Relaxed structures: MgCdSi2As4

In MgCdSi2As4, every Mg atom was replaced by Be or Zn. Each began in the structure of MgCdSi2As4, and the atoms and the lattice relaxed within its symmetry.

MgCdSi2As4 (I-4), relaxed in BLYP:
{"group": "I-4", "cell": {"a": 6.038, "c": 11.23}, "sites": [["As", "8g", 0.2135, 0.2547, 0.3775], ["Cd", "2d", 0, 0.5, 0.75], ["Mg", "2a", 0, 0, 0], ["Si", "2b", 0, 0, 0.5], ["Si", "2c", 0, 0.5, 0.25]]}

BeCdSi2As4 (I-4), relaxed in BLYP:
{"group": "I-4", "cell": {"a": 5.728, "c": 11.239}, "sites": [["As", "8g", 0.2256, 0.7403, 0.1149], ["Be", "2a", 0, 0, 0], ["Cd", "2d", 0, 0.5, 0.75], ["Si", "2b", 0, 0, 0.5], ["Si", "2c", 0, 0.5, 0.25]]}

ZnCdSi2As4 (I-4), relaxed in r2SCAN:
{"group": "I-4", "cell": {"a": 5.753, "c": 10.974}, "sites": [["As", "8g", 0.2233, 0.2609, 0.38], ["Cd", "2d", 0, 0.5, 0.75], ["Si", "2b", 0, 0, 0.5], ["Si", "2c", 0, 0.5, 0.25], ["Zn", "2a", 0, 0, 0]]}

ZnCdSi2As4 (I-4), relaxed in BLYP:
{"group": "I-4", "cell": {"a": 5.922, "c": 11.328}, "sites": [["As", "8g", 0.223, 0.26, 0.3794], ["Cd", "2d", 0, 0.5, 0.75], ["Si", "2b", 0, 0, 0.5], ["Si", "2c", 0, 0.5, 0.25], ["Zn", "2a", 0, 0, 0]]}
